Relaxed structures: Ba2IBr3

In Ba2IBr3, every Ba atom was replaced by Zn or Sr. Each began in the structure of Ba2IBr3, and the atoms and the lattice relaxed within its symmetry.

Ba2IBr3 (P-4m2), relaxed in r2SCAN:
{"group": "P-4m2", "cell": {"a": 5.577, "c": 7.894}, "sites": [["Ba", "2g", 0, 0.5, 0.239], ["Br", "1a", 0, 0, 0], ["Br", "1b", 0.5, 0.5, 0], ["Br", "1c", 0.5, 0.5, 0.5], ["I", "1d", 0, 0, 0.5]]}

Ba2IBr3 (P-4m2), relaxed in PBEsol:
{"group": "P-4m2", "cell": {"a": 5.478, "c": 7.755}, "sites": [["Ba", "2g", 0, 0.5, 0.239], ["Br", "1a", 0, 0, 0], ["Br", "1b", 0.5, 0.5, 0], ["Br", "1c", 0.5, 0.5, 0.5], ["I", "1d", 0, 0, 0.5]]}

Zn2IBr3 (P-4m2), unstable to distortion according to a learned potential, relaxed in PBEsol:
{"group": "P-4m2", "cell": {"a": 4.796, "c": 6.809}, "sites": [["Br", "1a", 0, 0, 0], ["Br", "1b", 0.5, 0.5, 0], ["Br", "1c", 0.5, 0.5, 0.5], ["I", "1d", 0, 0, 0.5], ["Zn", "2g", 0, 0.5, 0.2408]]}

Sr2IBr3 (P-4m2), relaxed in PBEsol:
{"group": "P-4m2", "cell": {"a": 5.279, "c": 7.474}, "sites": [["Br", "1a", 0, 0, 0], ["Br", "1b", 0.5, 0.5, 0], ["Br", "1c", 0.5, 0.5, 0.5], ["I", "1d", 0, 0, 0.5], ["Sr", "2g", 0, 0.5, 0.2388]]}

Sr2IBr3 (P-4m2), held on the lattice of Ba2IBr3, relaxed in r2SCAN:
{"group": "P-4m2", "cell": {"a": 5.576, "c": 7.894}, "sites": [["Br", "1a", 0, 0, 0], ["Br", "1b", 0.5, 0.5, 0], ["Br", "1c", 0.5, 0.5, 0.5], ["I", "1d", 0, 0, 0.5], ["Sr", "2g", 0, 0.5, 0.2397]]}

Sr2IBr3 (P-4m2), held on the lattice of Ba2IBr3, relaxed in PBEsol:
{"group": "P-4m2", "cell": {"a": 5.478, "c": 7.756}, "sites": [["Br", "1a", 0, 0, 0], ["Br", "1b", 0.5, 0.5, 0], ["Br", "1c", 0.5, 0.5, 0.5], ["I", "1d", 0, 0, 0.5], ["Sr", "2g", 0, 0.5, 0.2396]]}
